Relaxed structures: K2ThSnSe4

In K2ThSnSe4, a fraction x of the Se atoms was replaced by S. Every composition used one cell of 8 atoms with 4 of these sites, and the atoms and the lattice relaxed.

K2ThSnSe4 (P2/m), relaxed in rev-vdW-DF2 (VASP):
{"group": "P2/m", "cell": {"a": 7.593, "b": 4.347, "c": 7.884, "beta": 108.03}, "sites": [["K", "1a", 0, 0, 0], ["K", "1e", 0.5, 0.5, 0], ["Se", "2m", 0.2283, 0, 0.7119], ["Se", "2n", 0.2482, 0.5, 0.2871], ["Sn", "1g", 0.5, 0, 0.5], ["Th", "1f", 0, 0.5, 0.5]]}

K2ThSnSe3S (Pm), relaxed in PBEsol (our DFT code):
{"group": "Pm", "cell": {"a": 7.494, "b": 4.265, "c": 7.774, "beta": 107.83}, "sites": [["K", "1a", 0.0054, 0, 0.0008], ["K", "1b", 0.4939, 0.5, 0.9921], ["S", "1a", 0.2159, 0, 0.6986], ["Se", "1a", 0.7693, 0, 0.2918], ["Se", "1b", 0.2541, 0.5, 0.2899], ["Se", "1b", 0.7533, 0.5, 0.7173], ["Sn", "1a", 0.5024, 0, 0.5027], ["Th", "1b", 0.0058, 0.5, 0.5068]]}

K2ThSnSe2S2 (P2/m), relaxed in PBEsol (our DFT code):
{"group": "P2/m", "cell": {"a": 7.407, "b": 4.271, "c": 7.714, "beta": 108.36}, "sites": [["K", "1a", 0, 0, 0], ["K", "1e", 0.5, 0.5, 0], ["S", "2n", 0.2468, 0.5, 0.3014], ["Se", "2m", 0.2329, 0, 0.7171], ["Sn", "1g", 0.5, 0, 0.5], ["Th", "1f", 0, 0.5, 0.5]]}

K2ThSnSe2S2 (P2/m), relaxed in rev-vdW-DF2 (VASP):
{"group": "P2/m", "cell": {"a": 7.45, "b": 4.302, "c": 7.749, "beta": 108.35}, "sites": [["K", "1a", 0, 0, 0], ["K", "1e", 0.5, 0.5, 0], ["S", "2n", 0.2447, 0.5, 0.2977], ["Se", "2m", 0.233, 0, 0.7193], ["Sn", "1g", 0.5, 0, 0.5], ["Th", "1f", 0, 0.5, 0.5]]}

K2ThSnSeS3 (Pm), relaxed in PBEsol (our DFT code):
{"group": "Pm", "cell": {"a": 7.354, "b": 4.22, "c": 7.622, "beta": 108.27}, "sites": [["K", "1a", 0.0065, 0, 0.0015], ["K", "1b", 0.4942, 0.5, 0.989], ["S", "1a", 0.2208, 0, 0.707], ["S", "1b", 0.2516, 0.5, 0.3016], ["S", "1b", 0.7572, 0.5, 0.7079], ["Se", "1a", 0.7634, 0, 0.2829], ["Sn", "1a", 0.5015, 0, 0.5038], ["Th", "1b", 0.0047, 0.5, 0.5064]]}

K2ThSnS4 (P2/m), relaxed in rev-vdW-DF2 (VASP):
{"group": "P2/m", "cell": {"a": 7.332, "b": 4.199, "c": 7.574, "beta": 108.17}, "sites": [["K", "1a", 0, 0, 0], ["K", "1e", 0.5, 0.5, 0], ["S", "2m", 0.225, 0, 0.7089], ["S", "2n", 0.2463, 0.5, 0.2897], ["Sn", "1g", 0.5, 0, 0.5], ["Th", "1f", 0, 0.5, 0.5]]}
